Relaxed structures: Cd4ZnHgSe5Te

A uniaxial stress strained Cd4ZnHgSe5Te along [001]. Positive strain is tensile. Indices refer to the conventional cell of the ordered crystal (Cm). The atoms and the rest of the lattice relaxed, so that the only stress is the imposed one.

Cd4ZnHgSe5Te (Cm), -3% uniaxial strain along [001], relaxed in HSE06 (VASP):
{"group": "Cm", "cell": {"a": 16.28, "b": 4.379, "c": 10.049, "beta": 105.2}, "sites": [["Cd", "2a", 0.0625, 0, 0.6142], ["Cd", "2a", 0.1132, 0, 0.2271], ["Cd", "2a", 0.2209, 0.5, 0.942], ["Cd", "2a", 0.4406, 0, 0.8805], ["Hg", "2a", 0.3885, 0, 0.2663], ["Se", "2a", 0.0178, 0.5, 0.1505], ["Se", "2a", 0.0696, 0.5, 0.7642], ["Se", "2a", 0.1912, 0, 0.4977], ["Se", "2a", 0.2339, 0, 0.0919], ["Se", "2a", 0.3441, 0.5, 0.8123], ["Te", "2a", 0.3972, 0.5, 0.4383], ["Zn", "2a", 0.2722, 0.5, 0.5632]]}

Cd4ZnHgSe5Te (Cm), -3% uniaxial strain along [001], relaxed in PBEsol (VASP):
{"group": "Cm", "cell": {"a": 16.148, "b": 4.338, "c": 9.958, "beta": 105.29}, "sites": [["Cd", "2a", 0.0626, 0, 0.6134], ["Cd", "2a", 0.1136, 0, 0.2282], ["Cd", "2a", 0.2204, 0.5, 0.9417], ["Cd", "2a", 0.4403, 0, 0.88], ["Hg", "2a", 0.389, 0, 0.2655], ["Se", "2a", 0.0184, 0.5, 0.1501], ["Se", "2a", 0.0691, 0.5, 0.7637], ["Se", "2a", 0.192, 0, 0.4986], ["Se", "2a", 0.2336, 0, 0.0919], ["Se", "2a", 0.3437, 0.5, 0.8124], ["Te", "2a", 0.3969, 0.5, 0.4394], ["Zn", "2a", 0.2722, 0.5, 0.5633]]}

Cd4ZnHgSe5Te (Cm), -3% uniaxial strain along [001], relaxed in r2SCAN (VASP):
{"group": "Cm", "cell": {"a": 16.274, "b": 4.371, "c": 10.038, "beta": 105.32}, "sites": [["Cd", "2a", 0.0621, 0, 0.6132], ["Cd", "2a", 0.1141, 0, 0.2283], ["Cd", "2a", 0.2205, 0.5, 0.9416], ["Cd", "2a", 0.4404, 0, 0.8799], ["Hg", "2a", 0.3894, 0, 0.2656], ["Se", "2a", 0.0188, 0.5, 0.1501], ["Se", "2a", 0.0692, 0.5, 0.7637], ["Se", "2a", 0.1918, 0, 0.4993], ["Se", "2a", 0.2337, 0, 0.0915], ["Se", "2a", 0.3437, 0.5, 0.8122], ["Te", "2a", 0.3961, 0.5, 0.4389], ["Zn", "2a", 0.2719, 0.5, 0.5641]]}

Cd4ZnHgSe5Te (Cm), -1.5% uniaxial strain along [001], relaxed in HSE06 (VASP):
{"group": "Cm", "cell": {"a": 16.192, "b": 4.358, "c": 10.204, "beta": 105.4}, "sites": [["Cd", "2a", 0.0628, 0, 0.6155], ["Cd", "2a", 0.1137, 0, 0.2274], ["Cd", "2a", 0.2216, 0.5, 0.9429], ["Cd", "2a", 0.4408, 0, 0.8808], ["Hg", "2a", 0.3893, 0, 0.2675], ["Se", "2a", 0.017, 0.5, 0.1487], ["Se", "2a", 0.0699, 0.5, 0.7652], ["Se", "2a", 0.1901, 0, 0.496], ["Se", "2a", 0.2343, 0, 0.0926], ["Se", "2a", 0.343, 0.5, 0.81], ["Te", "2a", 0.3973, 0.5, 0.4387], ["Zn", "2a", 0.2721, 0.5, 0.5629]]}

Cd4ZnHgSe5Te (Cm), -1.5% uniaxial strain along [001], relaxed in PBEsol (VASP):
{"group": "Cm", "cell": {"a": 16.06, "b": 4.317, "c": 10.112, "beta": 105.48}, "sites": [["Cd", "2a", 0.0629, 0, 0.6148], ["Cd", "2a", 0.1139, 0, 0.2282], ["Cd", "2a", 0.2214, 0.5, 0.9428], ["Cd", "2a", 0.4405, 0, 0.8802], ["Hg", "2a", 0.3898, 0, 0.2671], ["Se", "2a", 0.0174, 0.5, 0.1481], ["Se", "2a", 0.0696, 0.5, 0.7649], ["Se", "2a", 0.1906, 0, 0.4965], ["Se", "2a", 0.234, 0, 0.0928], ["Se", "2a", 0.3426, 0.5, 0.8099], ["Te", "2a", 0.3969, 0.5, 0.44], ["Zn", "2a", 0.2719, 0.5, 0.5629]]}

Cd4ZnHgSe5Te (Cm), -1.5% uniaxial strain along [001], relaxed in r2SCAN (VASP):
{"group": "Cm", "cell": {"a": 16.186, "b": 4.348, "c": 10.193, "beta": 105.5}, "sites": [["Cd", "2a", 0.0627, 0, 0.6152], ["Cd", "2a", 0.1144, 0, 0.2284], ["Cd", "2a", 0.2214, 0.5, 0.943], ["Cd", "2a", 0.4402, 0, 0.8799], ["Hg", "2a", 0.3904, 0, 0.2672], ["Se", "2a", 0.0177, 0.5, 0.1478], ["Se", "2a", 0.0696, 0.5, 0.7654], ["Se", "2a", 0.1906, 0, 0.497], ["Se", "2a", 0.2342, 0, 0.0927], ["Se", "2a", 0.3422, 0.5, 0.8091], ["Te", "2a", 0.3966, 0.5, 0.4397], ["Zn", "2a", 0.2718, 0.5, 0.5628]]}

Cd4ZnHgSe5Te (Cm), +1.5% uniaxial strain along [001], relaxed in HSE06 (VASP):
{"group": "Cm", "cell": {"a": 16.025, "b": 4.319, "c": 10.515, "beta": 105.89}, "sites": [["Cd", "2a", 0.0632, 0, 0.6173], ["Cd", "2a", 0.1145, 0, 0.2281], ["Cd", "2a", 0.2231, 0.5, 0.9442], ["Cd", "2a", 0.4416, 0, 0.8817], ["Hg", "2a", 0.3906, 0, 0.2694], ["Se", "2a", 0.0153, 0.5, 0.1459], ["Se", "2a", 0.0704, 0.5, 0.7664], ["Se", "2a", 0.1879, 0, 0.4931], ["Se", "2a", 0.2346, 0, 0.0935], ["Se", "2a", 0.3413, 0.5, 0.8065], ["Te", "2a", 0.3971, 0.5, 0.4392], ["Zn", "2a", 0.272, 0.5, 0.5629]]}

Cd4ZnHgSe5Te (Cm), +1.5% uniaxial strain along [001], relaxed in PBEsol (VASP):
{"group": "Cm", "cell": {"a": 15.891, "b": 4.276, "c": 10.42, "beta": 105.97}, "sites": [["Cd", "2a", 0.0633, 0, 0.6167], ["Cd", "2a", 0.115, 0, 0.229], ["Cd", "2a", 0.2231, 0.5, 0.944], ["Cd", "2a", 0.4415, 0, 0.8814], ["Hg", "2a", 0.3911, 0, 0.2689], ["Se", "2a", 0.0157, 0.5, 0.1454], ["Se", "2a", 0.0702, 0.5, 0.7663], ["Se", "2a", 0.1883, 0, 0.4936], ["Se", "2a", 0.2344, 0, 0.0936], ["Se", "2a", 0.3409, 0.5, 0.8062], ["Te", "2a", 0.3966, 0.5, 0.4403], ["Zn", "2a", 0.2717, 0.5, 0.5631]]}

Cd4ZnHgSe5Te (Cm), +1.5% uniaxial strain along [001], relaxed in r2SCAN (VASP):
{"group": "Cm", "cell": {"a": 16.008, "b": 4.309, "c": 10.504, "beta": 105.99}, "sites": [["Cd", "2a", 0.0633, 0, 0.6174], ["Cd", "2a", 0.1152, 0, 0.2289], ["Cd", "2a", 0.2232, 0.5, 0.9444], ["Cd", "2a", 0.441, 0, 0.881], ["Hg", "2a", 0.3917, 0, 0.2696], ["Se", "2a", 0.0158, 0.5, 0.145], ["Se", "2a", 0.0702, 0.5, 0.7668], ["Se", "2a", 0.1882, 0, 0.4938], ["Se", "2a", 0.2346, 0, 0.0936], ["Se", "2a", 0.3404, 0.5, 0.8051], ["Te", "2a", 0.3965, 0.5, 0.4404], ["Zn", "2a", 0.2716, 0.5, 0.5625]]}

Cd4ZnHgSe5Te (Cm), +3% uniaxial strain along [001], relaxed in HSE06 (VASP):
{"group": "Cm", "cell": {"a": 15.946, "b": 4.302, "c": 10.67, "beta": 106.19}, "sites": [["Cd", "2a", 0.0634, 0, 0.6181], ["Cd", "2a", 0.1151, 0, 0.2285], ["Cd", "2a", 0.2237, 0.5, 0.9446], ["Cd", "2a", 0.442, 0, 0.8823], ["Hg", "2a", 0.3911, 0, 0.2702], ["Se", "2a", 0.0146, 0.5, 0.145], ["Se", "2a", 0.0705, 0.5, 0.7668], ["Se", "2a", 0.187, 0, 0.4921], ["Se", "2a", 0.2347, 0, 0.0936], ["Se", "2a", 0.3406, 0.5, 0.8051], ["Te", "2a", 0.397, 0.5, 0.4391], ["Zn", "2a", 0.272, 0.5, 0.5629]]}

Cd4ZnHgSe5Te (Cm), +3% uniaxial strain along [001], relaxed in PBEsol (VASP):
{"group": "Cm", "cell": {"a": 15.807, "b": 4.258, "c": 10.574, "beta": 106.26}, "sites": [["Cd", "2a", 0.0635, 0, 0.6175], ["Cd", "2a", 0.1156, 0, 0.2295], ["Cd", "2a", 0.2238, 0.5, 0.9443], ["Cd", "2a", 0.442, 0, 0.8821], ["Hg", "2a", 0.3916, 0, 0.2695], ["Se", "2a", 0.0151, 0.5, 0.1444], ["Se", "2a", 0.0703, 0.5, 0.7666], ["Se", "2a", 0.1873, 0, 0.4925], ["Se", "2a", 0.2344, 0, 0.0936], ["Se", "2a", 0.3401, 0.5, 0.8047], ["Te", "2a", 0.3964, 0.5, 0.4402], ["Zn", "2a", 0.2717, 0.5, 0.5632]]}

Cd4ZnHgSe5Te (Cm), +3% uniaxial strain along [001], relaxed in r2SCAN (VASP):
{"group": "Cm", "cell": {"a": 15.917, "b": 4.293, "c": 10.659, "beta": 106.3}, "sites": [["Cd", "2a", 0.0632, 0, 0.6179], ["Cd", "2a", 0.116, 0, 0.2292], ["Cd", "2a", 0.224, 0.5, 0.9447], ["Cd", "2a", 0.4417, 0, 0.8816], ["Hg", "2a", 0.3925, 0, 0.2705], ["Se", "2a", 0.0152, 0.5, 0.144], ["Se", "2a", 0.0704, 0.5, 0.7669], ["Se", "2a", 0.1871, 0, 0.4927], ["Se", "2a", 0.2348, 0, 0.0935], ["Se", "2a", 0.3398, 0.5, 0.8039], ["Te", "2a", 0.3958, 0.5, 0.4401], ["Zn", "2a", 0.2713, 0.5, 0.5631]]}

Cd4ZnHgSe5Te (Cm), +3% uniaxial strain along [001], other dimensions held, relaxed in HSE06 (VASP):
{"group": "Cm", "cell": {"a": 16.146, "b": 4.338, "c": 10.67, "beta": 106.08}, "sites": [["Cd", "2a", 0.0634, 0, 0.6175], ["Cd", "2a", 0.1146, 0, 0.2276], ["Cd", "2a", 0.2232, 0.5, 0.9441], ["Cd", "2a", 0.442, 0, 0.8819], ["Hg", "2a", 0.3904, 0, 0.2699], ["Se", "2a", 0.0146, 0.5, 0.1459], ["Se", "2a", 0.0706, 0.5, 0.7667], ["Se", "2a", 0.1875, 0, 0.4927], ["Se", "2a", 0.2347, 0, 0.0936], ["Se", "2a", 0.3411, 0.5, 0.8062], ["Te", "2a", 0.3973, 0.5, 0.4392], ["Zn", "2a", 0.2724, 0.5, 0.5631]]}

Cd4ZnHgSe5Te (Cm), +3% uniaxial strain along [001], other dimensions held, relaxed in PBEsol (VASP):
{"group": "Cm", "cell": {"a": 16.008, "b": 4.296, "c": 10.574, "beta": 106.16}, "sites": [["Cd", "2a", 0.0636, 0, 0.6171], ["Cd", "2a", 0.115, 0, 0.2285], ["Cd", "2a", 0.2233, 0.5, 0.9438], ["Cd", "2a", 0.4419, 0, 0.8817], ["Hg", "2a", 0.3907, 0, 0.2692], ["Se", "2a", 0.015, 0.5, 0.1454], ["Se", "2a", 0.0703, 0.5, 0.7665], ["Se", "2a", 0.1879, 0, 0.4931], ["Se", "2a", 0.2343, 0, 0.0935], ["Se", "2a", 0.3407, 0.5, 0.8058], ["Te", "2a", 0.3969, 0.5, 0.4404], ["Zn", "2a", 0.2722, 0.5, 0.5632]]}

Cd4ZnHgSe5Te (Cm), +3% uniaxial strain along [001], other dimensions held, relaxed in r2SCAN (VASP):
{"group": "Cm", "cell": {"a": 16.135, "b": 4.328, "c": 10.659, "beta": 106.17}, "sites": [["Cd", "2a", 0.0635, 0, 0.6174], ["Cd", "2a", 0.1152, 0, 0.2283], ["Cd", "2a", 0.2233, 0.5, 0.944], ["Cd", "2a", 0.4417, 0, 0.8812], ["Hg", "2a", 0.3913, 0, 0.27], ["Se", "2a", 0.0151, 0.5, 0.145], ["Se", "2a", 0.0704, 0.5, 0.7668], ["Se", "2a", 0.1878, 0, 0.4933], ["Se", "2a", 0.2345, 0, 0.0934], ["Se", "2a", 0.3403, 0.5, 0.805], ["Te", "2a", 0.3966, 0.5, 0.4405], ["Zn", "2a", 0.2721, 0.5, 0.5633]]}
